Computed properties of CsInBr3 (P-1)

The starting structure is a calculated one from the Alexandria database (agm003048723).

The geometry is from HSE06 (our DFT code, 420 eV cutoff) under symmetry constraints. Values from r2SCAN (our DFT code) and the machine-learned potential PET-OMAD-S follow a separate relaxation.

Computing times, on virtual CPUs of a shared AMD EPYC server
Method | k-points | One run
HSE06 (our DFT code) | 4×3×3 | 82 s on 2 CPUs
HSE06 (VASP) | 3×2×2 | not given
r2SCAN (our DFT code) | 4×3×3 | 86 s on 1 CPU
MS1 (VASP) | 4×3×3 | not given
TPSS (VASP) | 4×3×3 | not given
HISS (our DFT code) | 2×2×2 | 63 s on 1 CPU
PET-OMAD-S | n/a | under 1 s on 1 CPU
One run is the wall time to compute the 10-atom cell from scratch, at fixed geometry with those k-points, plus any analysis of its bands, orbitals and charges, which differs between methods. Semilocal runs correct the energies, forces and stresses of HSE06 (VASP) for a coarse k-mesh, and a single run's time leaves them out.

The formation energy's elemental references include the Br2 molecule.

The crystal is triclinic (P-1). Its primitive cell in POSCAR format:
CsInBr3
1.0
6.4046 0.0084 0.0026
-1.5861 8.0069 -0.0066
-1.4454 -2.903 8.8938
Br In Cs
6 2 2
Direct
0.0099 0.7468 0.0475
0.9901 0.2532 0.9525
0.2496 0.5501 0.6802
0.7504 0.4499 0.3198
0.3777 0.1061 0.6929
0.6223 0.8939 0.3071
0.3364 0.3919 0.8781
0.6636 0.6081 0.1219
0.1858 0.1833 0.3232
0.8142 0.8167 0.6768

Cs has 8 Br at 3.64 to 3.99 Å.

Property | HSE06 | r2SCAN | PET-OMAD-S
Band gap (eV) | 3.68 | 3.14 | n/a
Formation energy (eV/atom) | −1.426 | −1.545 | −1.335
Volume per atom (Å³) | 45.61 | 43.69 | 41.62
Bulk modulus (GPa) | n/a | n/a | 9
Harmonic-mean electron mass (m_e) | n/a | 1.080 | n/a
Shear modulus (GPa) | n/a | n/a | 5

In HSE06 the gap is nearly direct; the conduction edge is mainly In s and Br p. r2SCAN+D4 in our DFT code has no result, as its dispersion term jumps near this geometry.

At 0 K, PBEsol in our DFT code finds no imaginary vibration at the zone centre.